Crystal record: Hg2MgSSe2 (P-3m1)

Hg2MgSSe2 was modelled from Pb2SnSSe2 (P-3m1; itself made from PbSe by substitution) by replacing Pb by Cd, then replacing Sn by Mg, then replacing Cd by Hg.

How was it computed?
We optimised the atoms and lattice with plane-wave PBEsol in VASP, keeping the symmetry. For comparison we relaxed it with the machine-learned potential PET-MAD-S 1.6 and r2SCAN (VASP).

Computing times, on virtual CPUs of a shared Intel Xeon server
Method | k-points | One run
PBEsol (VASP) | 12×12×4 | 87 s on 1 CPU
r2SCAN (VASP) | 12×12×4 | 3.8 min on 1 CPU
SCAN+rVV10 (VASP) | 12×12×4 | 3.6 min on 2 CPUs
HSE06 (VASP) | 7×7×2 | 3.1 min on 16 CPUs
PET-MAD-S 1.6 | n/a | under 1 s on 1 CPU
One run is the wall time to compute the 6-atom cell from scratch, at fixed geometry with those k-points, plus any analysis of its bands, orbitals and charges, which differs between methods.

A machine-learned potential finds that this structure, once disturbed, distorts and gains at least 123 meV per atom. The formation energy's elemental references include the S8 molecule. The density of states is a broadened average over interpolated bands, and can be 20% or more from the value at the Fermi level itself.

Where are the atoms?
The crystal is trigonal (P-3m1). Its primitive cell in JSON:
{"lattice_angstrom": [[3.9305, 0.0, 0.0], [-1.9652, 3.4039, 0.0], [0.0, 0.0, 9.5867]], "species": ["S", "Se", "Se", "Mg", "Hg", "Hg"], "fractional": [[0.0, 0.0, 0.0], [0.6667, 0.3333, 0.6591], [0.3333, 0.6667, 0.3409], [0.0, 0.0, 0.5], [0.3333, 0.6667, 0.8387], [0.6667, 0.3333, 0.1613]]}

What does the calculation predict?
Property | PBEsol | PET-MAD-S 1.6 | r2SCAN
Formation energy (eV/atom) | −0.416 | −0.509 | −0.481
Volume per atom (Å³) | 21.38 | 22.07 | 21.95
Density of states at E_F (states/eV per atom) | 0.41 | n/a | 0.36
Highest phonon at Γ (cm⁻¹) | n/a | 248 | 241

It has no band gap in PBEsol, and the states at the Fermi level are mainly Se p and S p.

What is known of its stability?
At 0 K, PBEsol finds almost no stiffness against one strain.